Computed properties of In4Ga3AlP8 (Pm)

This crystal was derived from In4Ga3AlN8 (Pm; itself made from GaN by substitution) by replacing N by P.

Structure relaxed by PBE in the program VASP. Relaxed separately: the machine-learned potential PET-OMat-S.

Computing times, on virtual CPUs of a shared server
Method | k-points | One run
PBE (VASP) | 4×9×4 | 3.3 min on 12 CPUs
PET-OMat-S | n/a | under 1 s on 1 CPU
One run is the wall time to compute the 16-atom cell from scratch, at fixed geometry with those k-points, plus any analysis of its bands, orbitals and charges, which differs between methods.

The formation energy's elemental references include orthorhombic P.

The crystal is monoclinic (Pm). Its primitive cell in extended XYZ format, in Å:
16
Lattice="0 9.6376 -0.0499 4.0334 0 0 0 -0.5484 -9.6737" pbc="T T T"
P 0 3.109 -5.233
P 2.017 -0.107 -3.569
P 2.017 0.617 -7.463
P 0 7.249 -5.987
P 0 8.243 -0.064
P 2.017 4.646 -8.155
P 2.017 5.622 -2.63
P 0 2.388 -0.92
Al 2.017 8.561 -5.788
Ga 2.017 2.851 -6.53
Ga 0 0.27 -8.78
Ga 0 6.003 -8.026
In 0 1.41 -3.304
In 2.017 7.947 -1.601
In 2.017 3.923 -0.719
In 0 5.438 -4.159

Al has 4 P at 2.38 to 2.42 Å; In has 4 P at 2.54 to 2.58 Å; Ga has 4 P at 2.39 to 2.43 Å.

At 0 K, PET-OMat-S finds no imaginary vibration in a supercell of 64 atoms.

Property | Method and value
Band gap (eV) | PBE gives 0.97
Formation energy (eV/atom) | PBE gives −0.326, PET-OMat-S gives −0.329
Volume per atom (Å³) | PBE gives 23.51, PET-OMat-S gives 23.52
Bulk modulus (GPa) | PET-OMat-S gives 67
Harmonic-mean electron mass (m_e) | PBE gives 0.091
Harmonic-mean hole mass (m_e) | PBE gives 0.22

In PBE the gap is direct; the valence edge is mainly P p; the conduction edge is mainly P s, Ga s and In s.